Crystal record: Ba4CuAg7 (Fmm2)

Ba4CuAg7 was modelled from BaAg2 (Imma) by replacing 12.5% of the Ag by Cu in an ordered pattern.

We optimised the atoms and lattice with plane-wave r2SCAN, keeping the symmetry. For comparison we relaxed it with the hybrid HSEsol and PBEsol.

Computing times, on virtual CPUs of a shared AMD EPYC server
Method | k-points | One run
r2SCAN | 6×6×6 | 2.7 min on 2 CPUs
PBEsol | 6×6×6 | 97 s on 2 CPUs
HSEsol | 6×6×6 | 1.8 min on 16 CPUs
One run is the wall time to compute the 12-atom cell from scratch, at fixed geometry with those k-points, plus any analysis of its bands, orbitals and charges, which differs between methods.

HSEsol tends to make a metal's bands too wide and its moments too large, so a GGA is often nearer to measurement. HSEsol is HSE06's screened hybrid on PBEsol in place of PBE. The density of states is a broadened average over interpolated bands, and can be 20% or more from the value at the Fermi level itself.

Formation energy (eV/atom): r2SCAN gives −0.249, PBEsol gives −0.202
Volume per atom (Å³): r2SCAN gives 29.14, HSEsol gives 28.55, PBEsol gives 27.72
Bulk modulus (GPa): PBEsol gives 40
Density of states within 0.4 eV of E_F (states/eV per atom): r2SCAN gives 0.42, HSEsol gives 0.37, PBEsol gives 0.44
Shear modulus (GPa): PBEsol gives 17
Debye temperature from elasticity (K): PBEsol gives 176

It has no band gap in r2SCAN, and the states at the Fermi level are mainly Ba s, Ag s and Ba d. It has none in HSEsol either.

At 0 K, r2SCAN finds no imaginary vibration at the zone centre. Its r2SCAN energy of mixing from BaAg2 and BaCu2 in the P6/mmm structure is +5 meV/atom.

{"space_group": "Fmm2 (No. 42)", "abc_angstrom": [8.774, 9.59, 16.622], "angles": [90, 90, 90], "sites": [["Cu", "4a", 0, 0, 0.8334], ["Ag", "8c", 0, 0.253, 0.0825], ["Ag", "4a", 0, 0, 0.335], ["Ag", "8c", 0, 0.2611, 0.4132], ["Ag", "4a", 0, 0, 0.1664], ["Ag", "4a", 0, 0, 0.674], ["Ba", "8d", 0.2499, 0, 0.499], ["Ba", "8b", 0.25, 0.25, 0.251]]}